Crystal record: Ti3NbAl8 (Cm)

Ti3NbAl8 was built from TiAl2 (Cmmm) by replacing 25% of the Ti by Nb in an ordered pattern.

Structure relaxed by r2SCAN in the program VASP. Relaxed separately: PBEsol (VASP) and the machine-learned potential MACE-MPA-0.

Computing times, on virtual CPUs of a shared Intel Xeon server
Method | k-points | One run
r2SCAN (VASP) | 6×6×5 | not given
r2SCAN (GPAW) | 6×6×5 | 2.9 min on 8 CPUs
PBEsol (VASP) | 6×6×5 | not given
MS-PBEl (VASP) | 6×6×5 | not given
MACE-MPA-0 | n/a | under 1 s on 1 CPU
One run is the wall time to compute the 12-atom cell from scratch, at fixed geometry with those k-points, plus any analysis of its bands, orbitals and charges, which differs between methods.

The density of states is a broadened average over interpolated bands, and can be 20% or more from the value at the Fermi level itself.

Formation energy (eV/atom): r2SCAN gives −0.464, PBEsol gives −0.420, MACE-MPA-0 gives −0.418
Volume per atom (Å³): r2SCAN gives 15.77, PBEsol gives 15.64, MACE-MPA-0 gives 15.84
Bulk modulus (GPa): MACE-MPA-0 gives 132
Density of states within 0.4 eV of E_F (states/eV per atom): r2SCAN gives 0.40, PBEsol gives 0.45

It has no band gap in r2SCAN, and the states at the Fermi level are mainly Ti d.

At 0 K, MACE-MPA-0 finds no imaginary vibration at the zone centre. Its r2SCAN energy of mixing from TiAl2 and NbAl2 in the Cmmm structure is −6 meV/atom.

Monoclinic, Cm (No. 8), with a = 7.819 Å, b = 7.969 Å, c = 6.381 Å, β = 107.8°
Al 2a (0.999, 0, 0.001), 2a (0.501, 0, 0.002), 4b (0.251, 0.251, 0.002), 4b (0.086, 0.251, 0.344), 4b (0.413, 1/4, 0.652)
Nb 2a (0.173, 0, 0.692)
Ti 2a (0.672, 0, 0.688), 2a (0.328, 0, 0.310), 2a (0.828, 0, 0.311)